RbCsAg4P2 (I-4m2)

This crystal was modelled from RbKAu4P2 (I-4) by replacing K by Cs, then replacing Au by Ag.

We optimised the atoms and lattice with plane-wave r2SCAN in our DFT code, keeping the symmetry. We then ran the hybrid HSE06 (our DFT code) on the result. For comparison we relaxed it with PBEsol (our DFT code).

Computing times, on virtual CPUs of a shared AMD EPYC server
Method | k-points | One run
r2SCAN (our DFT code) | 5×5×5 | 65 s on 1 CPU
PBEsol (our DFT code) | 5×5×5 | 39 s on 1 CPU
TM (VASP) | 5×5×5 | not given
HSE06 (our DFT code) | 3×3×3 | 67 s on 1 CPU
HISS+SOC (our DFT code) | 3×3×3 | 2.8 min on 4 CPUs
One run is the wall time to compute the 8-atom cell from scratch, at fixed geometry with those k-points, plus any analysis of its bands, orbitals and charges, which differs between methods.

The formation energy's elemental references include orthorhombic P.

The crystal is tetragonal (I-4m2). Its primitive cell in JSON:
{"lattice_angstrom": [[0.0, -5.8492, 0.0], [-5.8492, 0.0, 0.0], [2.9246, -2.9246, -7.5295]], "species": ["P", "P", "Cs", "Rb", "Ag", "Ag", "Ag", "Ag"], "fractional": [[0.5, 0.5, 0.0], [0.75, 0.75, 0.5], [0.25, 0.25, 0.5], [0.0, 0.0, 0.0], [0.6242, 0.1242, 0.7516], [0.6275, 0.6242, 0.2484], [0.6242, 0.6275, 0.7516], [0.1242, 0.6242, 0.2484]]}

Band gap (eV): r2SCAN gives 1.19, HSE06 gives 1.57, PBEsol gives 0.88
Formation energy (eV/atom): r2SCAN gives −0.214, PBEsol gives −0.138
Volume per atom (Å³): r2SCAN gives 32.20, PBEsol gives 31.25
Bulk modulus (GPa): PBEsol gives 32

In r2SCAN the gap is direct; the valence edge is mainly P p, Ag d and Ag s. TM in the program VASP disagrees on the formation energy, giving −0.015 eV/atom.

At 0 K, r2SCAN finds no imaginary vibration at the zone centre, though the machine-learned potential PET-OMat-S finds it unstable, with imaginary vibration at the zone centre (down to 49i cm⁻¹).